Orthorhombic CuInSn from first principles

The starting structure is that of In (I4/mmm), with 1/3 of the In replaced by Cu and 1/3 of the In replaced by Sn in one ordered arrangement.

Method
Structure relaxed by PBEsol in a DFT program. Relaxed separately: the machine-learned potential PET-OMat-S and r2SCAN.

Computing times, on virtual CPUs of a shared Intel Xeon (Granite Rapids) server
Method | k-points | One run
PBEsol | 11×11×12 | 2.2 min on 1 CPU
r2SCAN | 11×11×12 | 2.2 min on 1 CPU
PET-OMat-S | n/a | under 1 s on 1 CPU
One run is the wall time to compute the 3-atom cell from scratch, at fixed geometry with those k-points, plus any analysis of its bands, orbitals and charges, which differs between methods.

A machine-learned potential finds that this structure, once disturbed, distorts and gains at least 26 meV per atom. The density of states is a broadened average over interpolated bands, and can be 20% or more from the value at the Fermi level itself. The Fermi velocity is from interpolated bands, which at times puts it 10 to 20% too low.

Structure
{"space_group": "Amm2 (No. 38)", "abc_angstrom": [2.94, 3.349, 12.333], "angles": [90, 90, 90], "sites": [["Cu", "2b", 0.5, 0, 0.6663], ["In", "2a", 0, 0, 0.0267], ["Sn", "2a", 0, 0, 0.307]]}

Stability
At 0 K, PET-OMat-S finds almost no stiffness against one strain. In PBEsol it is unstable against its elements.

Properties
Formation energy (eV/atom): PBEsol gives 0.060, PET-OMat-S gives 0.059, r2SCAN gives 0.111
Volume per atom (Å³): PBEsol gives 20.24, PET-OMat-S gives 21.57, r2SCAN gives 20.66
Density of states at E_F (states/eV per atom): PBEsol gives 0.34, r2SCAN gives 0.32
Mean Fermi velocity (10⁵ m/s): PBEsol gives 11.0, r2SCAN gives 11.5

It has no band gap in PBEsol.